Crystal record: NbTiSi (Fmmm)

NbTiSi was derived from HfTiSi (Fmmm) by replacing Hf by Nb.

How was it computed?
The DFT code relaxed the cell in r2SCAN, with the DFT code's soft PAW datasets, plane waves to 500 eV, Gaussian smearing of 0.1 eV. A copy was also relaxed with the hybrid HSE06.

Computing times, on virtual CPUs of a shared AMD EPYC server
Method | k-points | One run
r2SCAN | 10×10×10 | 61 s on 1 CPU
r2SCAN+SOC | 10×10×10 | 81 s on 2 CPUs
HSE06 | 8×8×8 | 45 s on 6 CPUs
One run is the wall time to compute the 6-atom cell from scratch, at fixed geometry with those k-points, plus any analysis of its bands, orbitals and charges, which differs between methods.

The plasma energy is the unscreened one, from the bands' slopes on the Fermi surface, which was sampled on a fine grid of its own, and not on the k-mesh. It is not the plasmon's energy, which is shifted by transitions between bands. Among metals that have been measured, Drude fits to optical data mostly come within 10% of such values for simple and noble metals. They are up to about 40% lower for transition metals and their compounds, and lower still for strongly correlated ones. The mean over directions is a root mean square. The resistivity is only the part that phonons cause in a perfect, ordered crystal, by the Boltzmann equation with harmonic phonons and no thermal expansion. In tests, half of 74 compounds measured 1.1 to 2 times r2SCAN's value, or 1.2 to 2.1 times PBEsol's, in part from their defects. A quarter measured more, carbides often several times as much, and a few about a third less than was computed. The mean over directions is the inverse of the mean conductivity, and is near a polycrystal's value. HSE06 tends to make a metal's bands too wide and its moments too large, so a GGA is often nearer to measurement.

What does the calculation predict?
Property | r2SCAN | HSE06
Formation energy (eV/atom) | −0.697 | −0.738
Volume per atom (Å³) | 15.88 | 15.72
Resistivity from phonons at 300 K (mean over directions), in μΩ cm | 31.8 | n/a
Drude plasma energy (mean over directions), in eV | 3.68 | n/a

It has no band gap in r2SCAN, and the states at the Fermi level are mainly Ti d and Nb d. It has none in HSE06 either.

What is known of its stability?
At 0 K, r2SCAN finds no imaginary vibration in a supercell of 48 atoms.

Where are the atoms?
The crystal is orthorhombic (Fmmm). Its primitive cell in extended XYZ format, in Å:
6
Lattice="0 4.3771 4.3322 2.5127 0 4.3322 2.5127 4.3771 0" pbc="T T T"
Si 1.256 2.189 2.166
Si 3.769 6.566 6.498
Ti 2.513 4.377 2.929
Ti 2.513 4.377 5.735
Nb 2.513 1.367 4.332
Nb 2.513 7.388 4.332